Relaxed structures: Ge2Bi2Se5

In Ge2Bi2Se5, a fraction x of the Bi atoms was replaced by Sb. Every composition used one cell of 9 atoms with 2 of these sites, and the atoms and the lattice relaxed.

Ge2Bi2Se5 (Cm), relaxed in LDA (VASP):
{"group": "Cm", "cell": {"a": 12.693, "b": 5.7, "c": 8.972, "beta": 134.16}, "sites": [["Bi", "2a", 0.1814, 0.5, 0.7843], ["Bi", "2a", 0.3103, 0, 0.2164], ["Ge", "2a", 0.0885, 0, 0.3693], ["Ge", "2a", 0.4878, 0, 0.983], ["Se", "2a", 0.0034, 0, 0.0132], ["Se", "2a", 0.1045, 0.5, 0.3951], ["Se", "2a", 0.2168, 0, 0.8119], ["Se", "2a", 0.3109, 0.5, 0.2129], ["Se", "2a", 0.3963, 0, 0.614]]}

Ge2BiSbSe5 (Cm), unstable to distortion according to a learned potential, relaxed in r2SCAN (VASP):
{"group": "Cm", "cell": {"a": 12.848, "b": 5.754, "c": 9.021, "beta": 131.98}, "sites": [["Bi", "2a", 0.2996, 0, 0.2034], ["Ge", "2a", 0.0682, 0, 0.3533], ["Ge", "2a", 0.4826, 0, 0.9703], ["Sb", "2a", 0.1742, 0.5, 0.7661], ["Se", "2a", 0.0096, 0, 0.0221], ["Se", "2a", 0.1, 0.5, 0.407], ["Se", "2a", 0.2262, 0, 0.8229], ["Se", "2a", 0.3182, 0.5, 0.22], ["Se", "2a", 0.4213, 0, 0.6349]]}

Ge2BiSbSe5 (Cm), unstable to distortion according to a learned potential, relaxed in LDA (VASP):
{"group": "Cm", "cell": {"a": 12.637, "b": 5.657, "c": 8.942, "beta": 134.58}, "sites": [["Bi", "2a", 0.3078, 0, 0.2159], ["Ge", "2a", 0.0904, 0, 0.3713], ["Ge", "2a", 0.4861, 0, 0.9875], ["Sb", "2a", 0.1827, 0.5, 0.7861], ["Se", "2a", 0.0002, 0, 0.0087], ["Se", "2a", 0.107, 0.5, 0.4006], ["Se", "2a", 0.2102, 0, 0.8042], ["Se", "2a", 0.3097, 0.5, 0.2051], ["Se", "2a", 0.4057, 0, 0.6206]]}
